Crystal record: Ru2Cu5Al5 (R3)

The starting structure is that of MoAl5 (R-3c), with Mo replaced by Ru and half of the Al replaced by Cu in one ordered arrangement.

Method
VASP relaxed the cell in PBE, with PBE PAW potentials (Al, Cu, Ru_pv), a 500 eV cutoff, Gaussian smearing of 0.1 eV. A copy was also relaxed with the machine-learned potential PET-OMat-S.

Computing times, on virtual CPUs of a shared server
Method | k-points | One run
PBE (VASP) | 8×8×8 | 3.5 min on 6 CPUs
PET-OMat-S | n/a | under 1 s on 1 CPU
One run is the wall time to compute the 12-atom cell from scratch, at fixed geometry with those k-points, plus any analysis of its bands, orbitals and charges, which differs between methods.

The density of states is a broadened average over interpolated bands, and can be 20% or more from the value at the Fermi level itself.

Structure
{"space_group": "R3 (No. 146, hexagonal axes)", "abc_angstrom": [4.685, 4.685, 25.762], "angles": [90, 90, 120], "sites": [["Al", "3a", 0, 0, 0.3238], ["Al", "9b", 0.3373, 0.3303, 0.0831], ["Al", "3a", 0, 0, 0.8376], ["Cu", "9b", 0.0043, 0.3647, 0.2501], ["Cu", "3a", 0, 0, 0.1727], ["Cu", "3a", 0, 0, 0.6671], ["Ru", "3a", 0, 0, 0.4918], ["Ru", "3a", 0, 0, 0.0071]]}

Properties
Property | PBE | PET-OMat-S
Formation energy (eV/atom) | −0.199 | −0.197
Volume per atom (Å³) | 13.60 | 13.54
Bulk modulus (GPa) | n/a | 132
Density of states within 0.4 eV of E_F (states/eV per atom) | 0.44 | n/a

It has no band gap in PBE.

Stability
At 0 K, PET-OMat-S finds no imaginary vibration in a supercell of 48 atoms.